Computed properties of K2NaBr3 (Immm)

This crystal was derived from K2NaI3 (Immm) by replacing I by Br.

We optimised the atoms and lattice with plane-wave HSE06 in our DFT code, keeping the symmetry. We then ran rSCAN (GPAW) on the result. For comparison we relaxed it with r2SCAN (our DFT code) and the machine-learned potential PET-OMat-S.

Computing times, on virtual CPUs of a shared AMD EPYC server
Method | k-points | One run
HSE06 (our DFT code) | 5×5×5 | 45 s on 2 CPUs
r2SCAN (our DFT code) | 5×5×5 | 26 s on 1 CPU
rSCAN (GPAW) | 5×5×5 | not given
TASK (VASP) | 5×5×5 | not given
DD-PBE0 (VASP) | 3×3×3 | not given
HSE06+BSE (VASP) | 5×5×5 | not given
PET-OMat-S | n/a | under 1 s on 1 CPU
One run is the wall time to compute the 6-atom cell from scratch, at fixed geometry with those k-points, plus any analysis of its bands, orbitals and charges, which differs between methods. One run of DD-PBE0 (VASP) leaves out the run for its permittivity. The time of a method with +BSE in its name includes its semilocal bands and screening, but not the run whose gap it borrows.

The formation energy's elemental references include the Br2 molecule.

Property | Method and value
Band gap (eV) | HSE06 gives 5.34, r2SCAN gives 4.89, rSCAN gives 4.77
Formation energy (eV/atom) | HSE06 gives −1.852, r2SCAN gives −1.997, PET-OMat-S gives −1.793
Volume per atom (Å³) | HSE06 gives 33.65, r2SCAN gives 32.84, PET-OMat-S gives 34.35
Bulk modulus (GPa) | PET-OMat-S gives 14
Harmonic-mean electron mass (m_e) | r2SCAN gives 0.373
Harmonic-mean hole mass (m_e) | r2SCAN gives 1.43
Shear modulus (GPa) | PET-OMat-S gives 8
Debye temperature from elasticity (K) | PET-OMat-S gives 174

In HSE06 the gap is direct. TASK in the program VASP disagrees on the harmonic-mean hole mass, giving 2.08 m_e. The hybrid DD-PBE0 in the program VASP disagrees on the band gap, giving 7.19 eV. Excitons were added by the Bethe-Salpeter equation (HSE06+BSE, in VASP), on PBEsol bands moved rigidly to the gap of HSE06. In tests, such excitons' binding energies lay up to 35% above those of published calculations. The ions are held still. In a polar crystal their screening weakens the real binding, at times severalfold if it is well under 1 eV. The equation's k-mesh and limited bands can put its refractive index 5% off, or 10% near the absorption edge. HSE06's gap is often 1 to 3 eV too narrow in a wide-gap crystal, and about 1 eV in a thin film, which puts the excitons too low by as much, and an index up to 15% too high. In HSE06+BSE, the lowest direct exciton's binding energy is 0.81 eV, the lowest bright exciton's energy is 4.52 eV and the mean refractive index at 589 nm is 1.82. The binding energy counts from the smallest direct gap, and that exciton is bright.

At 0 K, HSE06 finds no imaginary vibration at the zone centre.

The crystal is orthorhombic (Immm). Its primitive cell in fractional coordinates:
a, b, c = 4.522, 6.515, 7.919 Å; α, β, γ = 114.29°, 106.59°, 90°
Na 0 0 0
K 0.669 0.669 0.338
K 0.331 0.331 0.662
Br 0 0.5 0
Br 0.3486 0.8486 0.6973
Br 0.6514 0.1514 0.3027

K has 6 Br at 3.24 to 3.34 Å; Na has 6 Br at 3.07 to 3.26 Å.